Relaxed structures: AgCd2GaSe4

Films of AgCd2GaSe4 with (100) faces were cut to different thicknesses. Each has the bulk's composition, and bare surfaces. Indices refer to the conventional cell of the ordered crystal (I-42m). On the tetragonal axes of the simpler crystal in which Ga and Ag aren't told apart, (100) is of the type {110}. The in-plane lattice was held at the bulk's, and all atoms relaxed.

AgCd2GaSe4 (I-42m), relaxed in HSE06:
{"group": "I-42m", "cell": {"a": 6.094, "c": 11.653}, "sites": [["Ag", "2a", 0, 0, 0], ["Cd", "4d", 0, 0.5, 0.25], ["Ga", "2b", 0, 0, 0.5], ["Se", "8i", 0.2321, 0.2321, 0.6175]]}

AgCd2GaSe4 (I-42m), relaxed in r2SCAN+rVV10:
{"group": "I-42m", "cell": {"a": 6.053, "c": 11.533}, "sites": [["Ag", "2a", 0, 0, 0], ["Cd", "4d", 0, 0.5, 0.25], ["Ga", "2b", 0, 0, 0.5], ["Se", "8i", 0.2334, 0.2334, 0.617]]}

The (100) surface of AgCd2GaSe4 (I-42m), 6.0 Å film, relaxed in HSE06:
16
Lattice="11.6535 0 0 0 6.0945 0 0 0 18.8387" pbc="T T F"
Se 10.235 1.744 6.3
Se 1.419 4.35 6.3
Ga 0 3.047 7.619
Cd 9.416 0.223 8.088
Cd 2.238 5.871 8.088
Ag 5.827 3.047 8.599
Se 7.246 1.17 9.444
Se 1.42 1.877 9.394
Se 10.234 4.217 9.394
Se 4.407 4.924 9.444
Ag 0 0 10.24
Cd 3.589 2.824 10.751
Cd 8.065 3.27 10.751
Ga 5.827 0 11.219
Se 4.408 1.303 12.539
Se 7.245 4.791 12.539

The (100) surface of AgCd2GaSe4 (I-42m), 6.0 Å film, relaxed in PBEsol:
16
Lattice="11.6228 0 0 0 6.0016 0 0 0 18.8387" pbc="T T F"
Se 10.219 1.698 6.301
Se 1.404 4.304 6.301
Ga 0 3.001 7.632
Cd 9.448 0.21 8.118
Cd 2.175 5.791 8.118
Ag 5.811 3.001 8.723
Se 7.232 1.111 9.407
Se 1.42 1.889 9.432
Se 10.203 4.112 9.432
Se 4.391 4.89 9.407
Ag 0 0 10.116
Cd 3.636 2.79 10.721
Cd 7.987 3.211 10.721
Ga 5.811 0 11.207
Se 4.408 1.303 12.537
Se 7.215 4.699 12.537

The (100) surface of AgCd2GaSe4 (I-42m), 6.0 Å film, relaxed in r2SCAN:
16
Lattice="11.6076 0 0 0 6.0822 0 0 0 18.8387" pbc="T T F"
Se 10.208 1.732 6.284
Se 1.399 4.351 6.284
Ga 0 3.041 7.61
Cd 9.411 0.214 8.082
Cd 2.197 5.868 8.082
Ag 5.804 3.041 8.706
Se 7.231 1.138 9.445
Se 1.427 1.903 9.393
Se 10.18 4.179 9.393
Se 4.376 4.944 9.445
Ag 0 0 10.132
Cd 3.607 2.827 10.757
Cd 8.001 3.255 10.757
Ga 5.804 0 11.228
Se 4.404 1.309 12.555
Se 7.203 4.773 12.555

The (100) surface of AgCd2GaSe4 (I-42m), 9.0 Å film, relaxed in HSE06:
24
Lattice="11.6535 0 0 0 6.0945 0 0 0 21.8398" pbc="T T F"
Se 10.123 1.891 6.237
Se 1.53 4.204 6.237
Ga 0 3.047 7.591
Cd 9.516 0.219 7.946
Cd 2.137 5.875 7.946
Ag 5.827 3.047 8.801
Se 1.296 1.73 9.315
Se 10.358 4.364 9.315
Se 7.341 1.222 9.463
Se 4.312 4.872 9.463
Ag 0 0 10.92
Ga 5.827 0 10.92
Cd 2.977 3.047 10.92
Cd 8.676 3.047 10.92
Se 4.312 1.222 12.377
Se 7.341 4.872 12.377
Se 10.358 1.73 12.525
Se 1.296 4.364 12.525
Ag 5.827 3.047 13.039
Cd 2.137 0.219 13.894
Cd 9.516 5.875 13.894
Ga 0 3.047 14.249
Se 1.53 1.891 15.603
Se 10.123 4.204 15.603

The (100) surface of AgCd2GaSe4 (I-42m), 9.0 Å film, relaxed in PBEsol:
24
Lattice="11.6228 0 0 0 6.0016 0 0 0 21.8398" pbc="T T F"
Se 10.101 1.866 6.287
Se 1.522 4.135 6.287
Ga 0 3.001 7.664
Cd 9.572 0.206 8.004
Cd 2.051 5.796 8.004
Ag 5.811 3.001 9.004
Se 7.335 1.17 9.429
Se 1.293 1.721 9.404
Se 10.33 4.281 9.404
Se 4.288 4.832 9.429
Ag 0 0 10.92
Ga 5.811 0 10.92
Cd 3.076 3.001 10.92
Cd 8.547 3.001 10.92
Se 4.288 1.17 12.411
Se 10.33 1.721 12.436
Se 1.293 4.281 12.436
Se 7.335 4.832 12.411
Ag 5.811 3.001 12.836
Cd 2.051 0.206 13.836
Cd 9.572 5.796 13.836
Ga 0 3.001 14.176
Se 1.522 1.866 15.552
Se 10.101 4.135 15.552

The (100) surface of AgCd2GaSe4 (I-42m), 9.0 Å film, relaxed in r2SCAN:
24
Lattice="11.6076 0 0 0 6.0822 0 0 0 21.8398" pbc="T T F"
Se 10.093 1.886 6.24
Se 1.515 4.197 6.24
Ga 0 3.041 7.603
Cd 9.524 0.213 7.953
Cd 2.084 5.869 7.953
Ag 5.804 3.041 8.924
Se 1.291 1.739 9.336
Se 10.317 4.343 9.336
Se 7.321 1.194 9.448
Se 4.286 4.888 9.448
Ag 0 0 10.92
Ga 5.804 0 10.92
Cd 3.01 3.041 10.92
Cd 8.598 3.041 10.92
Se 4.286 1.194 12.392
Se 7.321 4.888 12.392
Se 10.317 1.739 12.504
Se 1.291 4.343 12.504
Ag 5.804 3.041 12.916
Cd 2.084 0.213 13.887
Cd 9.524 5.869 13.887
Ga 0 3.041 14.237
Se 1.515 1.886 15.6
Se 10.093 4.197 15.6

The (100) surface of AgCd2GaSe4 (I-42m), 12.0 Å film, relaxed in HSE06:
32
Lattice="11.6535 0 0 0 6.0945 0 0 0 24.8409" pbc="T T F"
Se 10.124 1.875 6.2
Se 1.53 4.219 6.2
Ga 0 3.047 7.536
Cd 9.486 0.23 7.928
Cd 2.168 5.865 7.928
Ag 5.827 3.047 8.864
Se 1.291 1.738 9.27
Se 10.362 4.357 9.27
Se 7.341 1.188 9.464
Se 4.313 4.906 9.464
Ag 0 0 10.828
Cd 8.708 3.031 10.867
Cd 2.946 3.064 10.867
Ga 5.827 0 10.962
Se 4.459 1.45 12.334
Se 7.195 4.645 12.334
Se 10.285 1.597 12.507
Se 1.368 4.497 12.507
Ga 0 3.047 13.879
Cd 2.881 0.017 13.974
Ag 5.827 3.047 14.013
Cd 8.772 6.078 13.974
Se 1.514 1.859 15.377
Se 10.139 4.235 15.377
Se 7.118 1.31 15.571
Se 4.535 4.785 15.571
Ag 0 0 15.977
Cd 3.659 2.818 16.913
Cd 7.994 3.277 16.913
Ga 5.827 0 17.305
Se 4.297 1.172 18.641
Se 7.356 4.922 18.641

The (100) surface of AgCd2GaSe4 (I-42m), 12.0 Å film, relaxed in PBEsol:
32
Lattice="11.6228 0 0 0 6.0016 0 0 0 24.8409" pbc="T T F"
Se 10.096 1.831 6.257
Se 1.527 4.17 6.257
Ga 0 3.001 7.588
Cd 9.522 0.236 8.029
Cd 2.101 5.765 8.029
Ag 5.811 3.001 9.104
Se 1.299 1.747 9.346
Se 10.323 4.255 9.346
Se 7.319 1.129 9.488
Se 4.304 4.873 9.488
Ag 0 0 10.759
Cd 3.006 3.036 10.897
Cd 8.617 2.966 10.897
Ga 5.811 0 11.035
Se 4.46 1.464 12.41
Se 10.271 1.536 12.431
Se 1.352 4.465 12.431
Se 7.163 4.537 12.41
Ga 0 3.001 13.806
Cd 2.806 0.035 13.944
Cd 8.817 5.966 13.944
Ag 5.811 3.001 14.082
Se 1.508 1.872 15.353
Se 10.115 4.129 15.353
Se 7.111 1.254 15.495
Se 4.512 4.748 15.495
Ag 0 0 15.737
Cd 3.711 2.764 16.812
Cd 7.912 3.237 16.812
Ga 5.811 0 17.253
Se 4.285 1.169 18.584
Se 7.338 4.832 18.584

The (100) surface of AgCd2GaSe4 (I-42m), 12.0 Å film, relaxed in r2SCAN:
32
Lattice="11.6076 0 0 0 6.0822 0 0 0 24.8409" pbc="T T F"
Se 10.097 1.857 6.196
Se 1.51 4.225 6.196
Ga 0 3.041 7.532
Cd 9.483 0.232 7.946
Cd 2.125 5.851 7.946
Ag 5.804 3.041 8.999
Se 1.301 1.759 9.276
Se 10.307 4.323 9.276
Se 7.317 1.157 9.471
Se 4.291 4.925 9.471
Ag 0 0 10.763
Cd 8.644 3.013 10.88
Cd 2.963 3.069 10.88
Ga 5.804 0 10.987
Se 4.457 1.462 12.362
Se 7.15 4.62 12.362
Se 10.261 1.579 12.478
Se 1.346 4.503 12.478
Ga 0 3.041 13.854
Cd 2.841 0.028 13.961
Cd 8.767 6.054 13.961
Ag 5.804 3.041 14.078
Se 1.513 1.884 15.37
Se 10.095 4.198 15.37
Se 7.105 1.282 15.565
Se 4.503 4.8 15.565
Ag 0 0 15.842
Cd 3.679 2.809 16.895
Cd 7.929 3.273 16.895
Ga 5.804 0 17.309
Se 4.293 1.184 18.644
Se 7.314 4.898 18.644

The (100) surface of AgCd2GaSe4 (I-42m), 15.0 Å film, relaxed in HSE06:
40
Lattice="11.6535 0 0 0 6.0945 0 0 0 27.8421" pbc="T T F"
Se 10.109 1.899 6.188
Se 1.545 4.195 6.188
Ga 0 3.047 7.528
Cd 9.499 0.229 7.901
Cd 2.155 5.866 7.901
Ag 5.827 3.047 8.82
Se 1.267 1.715 9.264
Se 10.387 4.379 9.264
Se 7.344 1.193 9.425
Se 4.309 4.901 9.425
Cd 8.718 3.038 10.825
Cd 2.935 3.057 10.825
Ag 0 0 10.9
Ga 5.827 0 10.911
Se 4.462 1.441 12.29
Se 7.192 4.654 12.29
Se 10.265 1.645 12.507
Se 1.389 4.45 12.507
Cd 2.908 0 13.921
Cd 8.745 0 13.921
Ga 0 3.047 13.921
Ag 5.827 3.047 13.921
Se 1.389 1.645 15.335
Se 10.265 4.45 15.335
Se 7.192 1.441 15.552
Se 4.462 4.654 15.552
Ag 0 0 16.942
Ga 5.827 0 16.931
Cd 2.935 3.038 17.017
Cd 8.718 3.057 17.017
Se 4.309 1.193 18.417
Se 7.344 4.901 18.417
Se 10.387 1.715 18.578
Se 1.267 4.379 18.578
Ag 5.827 3.047 19.022
Cd 2.155 0.229 19.941
Cd 9.499 5.866 19.941
Ga 0 3.047 20.314
Se 1.545 1.899 21.654
Se 10.109 4.195 21.654

The (100) surface of AgCd2GaSe4 (I-42m), 15.0 Å film, relaxed in PBEsol:
40
Lattice="11.6228 0 0 0 6.0016 0 0 0 27.8421" pbc="T T F"
Se 10.069 1.882 6.275
Se 1.554 4.12 6.275
Ga 0 3.001 7.624
Cd 9.536 0.227 8.004
Cd 2.087 5.775 8.004
Ag 5.811 3.001 9.057
Se 1.25 1.698 9.38
Se 10.373 4.304 9.38
Se 7.33 1.142 9.452
Se 4.292 4.859 9.452
Ag 0 0 10.94
Cd 2.974 3.032 10.859
Cd 8.649 2.969 10.859
Ga 5.811 0 10.973
Se 4.451 1.443 12.35
Se 7.172 4.558 12.35
Se 10.242 1.602 12.494
Se 1.381 4.399 12.494
Cd 2.882 0 13.921
Cd 8.74 0 13.921
Ga 0 3.001 13.921
Ag 5.811 3.001 13.921
Se 1.381 1.602 15.348
Se 10.242 4.399 15.348
Se 7.172 1.443 15.492
Se 4.451 4.558 15.492
Ag 0 0 16.902
Ga 5.811 0 16.869
Cd 2.974 2.969 16.983
Cd 8.649 3.032 16.983
Se 4.292 1.142 18.39
Se 7.33 4.859 18.39
Se 10.373 1.698 18.462
Se 1.25 4.304 18.462
Ag 5.811 3.001 18.785
Cd 2.087 0.227 19.838
Cd 9.536 5.775 19.838
Ga 0 3.001 20.218
Se 1.554 1.882 21.567
Se 10.069 4.12 21.567

The (100) surface of AgCd2GaSe4 (I-42m), 15.0 Å film, relaxed in r2SCAN:
40
Lattice="11.6076 0 0 0 6.0822 0 0 0 27.8421" pbc="T T F"
Se 10.072 1.896 6.192
Se 1.536 4.186 6.192
Ga 0 3.041 7.536
Cd 9.499 0.227 7.914
Cd 2.109 5.855 7.914
Ag 5.804 3.041 8.944
Se 1.256 1.721 9.283
Se 10.352 4.361 9.283
Se 7.322 1.165 9.423
Se 4.285 4.917 9.423
Cd 8.665 3.02 10.825
Cd 2.943 3.062 10.825
Ag 0 0 10.9
Ga 5.804 0 10.922
Se 4.448 1.443 12.3
Se 7.159 4.639 12.3
Se 10.228 1.64 12.503
Se 1.38 4.442 12.503
Cd 2.891 0 13.921
Cd 8.716 0 13.921
Ga 0 3.041 13.921
Ag 5.804 3.041 13.921
Se 1.38 1.64 15.339
Se 10.228 4.442 15.339
Se 7.159 1.443 15.542
Se 4.448 4.639 15.542
Ag 0 0 16.942
Ga 5.804 0 16.92
Cd 2.943 3.02 17.017
Cd 8.665 3.062 17.017
Se 4.285 1.165 18.42
Se 7.322 4.917 18.42
Se 10.352 1.721 18.559
Se 1.256 4.361 18.559
Ag 5.804 3.041 18.898
Cd 2.109 0.227 19.928
Cd 9.499 5.855 19.928
Ga 0 3.041 20.306
Se 1.536 1.896 21.651
Se 10.072 4.186 21.651

The (100) surface of AgCd2GaSe4 (I-42m), 15.0 Å film, relaxed in r2SCAN+rVV10:
40
Lattice="11.533 0 0 0 6.053 0 0 0 27.8421" pbc="T T F"
Se 9.99 1.897 6.216
Se 1.543 4.156 6.216
Ga 0 3.026 7.56
Cd 9.451 0.223 7.936
Cd 2.082 5.83 7.936
Ag 5.767 3.026 8.98
Se 1.24 1.715 9.311
Se 10.293 4.338 9.311
Se 7.28 1.147 9.433
Se 4.253 4.906 9.433
Cd 8.601 3 10.831
Cd 2.932 3.053 10.831
Ag 0 0 10.922
Ga 5.767 0 10.94
Se 4.419 1.442 12.311
Se 7.114 4.611 12.311
Se 10.159 1.632 12.506
Se 1.374 4.421 12.506
Cd 2.873 0 13.921
Cd 8.66 0 13.921
Ga 0 3.026 13.921
Ag 5.767 3.026 13.921
Se 1.374 1.632 15.336
Se 10.159 4.421 15.336
Se 7.114 1.442 15.531
Se 4.419 4.611 15.531
Ag 0 0 16.92
Ga 5.767 0 16.903
Cd 2.932 3 17.011
Cd 8.601 3.053 17.011
Se 4.253 1.147 18.409
Se 7.28 4.906 18.409
Se 10.293 1.715 18.531
Se 1.24 4.338 18.531
Ag 5.767 3.026 18.862
Cd 2.082 0.223 19.906
Cd 9.451 5.83 19.906
Ga 0 3.026 20.282
Se 1.543 1.897 21.626
Se 9.99 4.156 21.626
